Relaxed structures: Ta6Ru7

One point defect at a time was put into Ta6Ru7: Ru vacancy (6-fold site); Ta vacancy (16-fold site). The perfect cell has 52 atoms. Its lattice was held, and the atoms relaxed.

A neutral Ru vacancy (6-fold site) in Ta6Ru7 (R-3m), 52-atom cell, relaxed in r2SCAN:
{"group": "R-3m", "cell": {"a": 10.249, "c": 27.033}, "sites": [["Ru", "9e", 0, 0.5, 0], ["Ru", "18h", 0.0806, 0.1613, 0.0681], ["Ru", "18h", 0.0833, 0.1666, 0.2545], ["Ru", "36i", 0.0007, 0.2494, 0.5894], ["Ta", "6c", 0, 0, 0.1632], ["Ta", "6c", 0, 0, 0.345], ["Ta", "6c", 0, 0, 0.4508], ["Ta", "18h", 0.0011, 0.5006, 0.4511], ["Ta", "18h", 0.0015, 0.5007, 0.3468], ["Ta", "18h", 0.0037, 0.5018, 0.8323]]}

A neutral Ru vacancy (6-fold site) in Ta6Ru7 (R-3m), 52-atom cell, relaxed in PBEsol:
{"group": "R-3m", "cell": {"a": 10.199, "c": 26.901}, "sites": [["Ru", "9e", 0, 0.5, 0], ["Ru", "18h", 0.0809, 0.1618, 0.0685], ["Ru", "18h", 0.0831, 0.1661, 0.2545], ["Ru", "36i", 0.001, 0.25, 0.5895], ["Ta", "6c", 0, 0, 0.1632], ["Ta", "6c", 0, 0, 0.3456], ["Ta", "6c", 0, 0, 0.4509], ["Ta", "18h", 0.0005, 0.5002, 0.451], ["Ta", "18h", 0.0022, 0.5011, 0.3472], ["Ta", "18h", 0.0035, 0.5017, 0.8324]]}

A neutral Ta vacancy (16-fold site) in Ta6Ru7 (R-3m), 52-atom cell, relaxed in r2SCAN:
{"group": "R3m", "cell": {"a": 10.249, "c": 27.033}, "sites": [["Ru", "3a", 0, 0, 0.4996], ["Ru", "9b", 0.0806, 0.1612, 0.7574], ["Ru", "9b", 0.0844, 0.1687, 0.5768], ["Ru", "9b", 0.1634, 0.0817, 0.2438], ["Ru", "9b", 0.1668, 0.0834, 0.4234], ["Ru", "9b", 0.1705, 0.3411, 0.8337], ["Ru", "18c", 0.0017, 0.2495, 0.0893], ["Ru", "18c", 0.0827, 0.416, 0.5768], ["Ta", "3a", 0, 0, 0.0483], ["Ta", "3a", 0, 0, 0.1535], ["Ta", "3a", 0, 0, 0.3342], ["Ta", "3a", 0, 0, 0.665], ["Ta", "3a", 0, 0, 0.9481], ["Ta", "9b", 0.0007, 0.5003, 0.3348], ["Ta", "9b", 0.0007, 0.5004, 0.951], ["Ta", "9b", 0.0019, 0.5009, 0.6659], ["Ta", "9b", 0.0045, 0.5022, 0.0493], ["Ta", "9b", 0.1732, 0.3464, 0.1791], ["Ta", "9b", 0.1776, 0.3552, 0.4872]]}

A neutral Ta vacancy (16-fold site) in Ta6Ru7 (R-3m), 52-atom cell, relaxed in PBEsol:
{"group": "R3m", "cell": {"a": 10.199, "c": 26.901}, "sites": [["Ru", "3a", 0, 0, 0.9997], ["Ru", "9b", 0.0808, 0.1617, 0.2573], ["Ru", "9b", 0.0843, 0.1686, 0.0768], ["Ru", "9b", 0.1635, 0.0817, 0.7439], ["Ru", "9b", 0.1672, 0.0836, 0.9234], ["Ru", "9b", 0.1706, 0.3411, 0.3336], ["Ru", "18c", 0.0018, 0.2497, 0.5892], ["Ru", "18c", 0.0826, 0.4156, 0.077], ["Ta", "3a", 0, 0, 0.1653], ["Ta", "3a", 0, 0, 0.4477], ["Ta", "3a", 0, 0, 0.5481], ["Ta", "3a", 0, 0, 0.6528], ["Ta", "3a", 0, 0, 0.8343], ["Ta", "9b", 0.0004, 0.5002, 0.4511], ["Ta", "9b", 0.0007, 0.5004, 0.8347], ["Ta", "9b", 0.0018, 0.5009, 0.1659], ["Ta", "9b", 0.0037, 0.5018, 0.5494], ["Ta", "9b", 0.1723, 0.3446, 0.6796], ["Ta", "9b", 0.1768, 0.3535, 0.987]]}
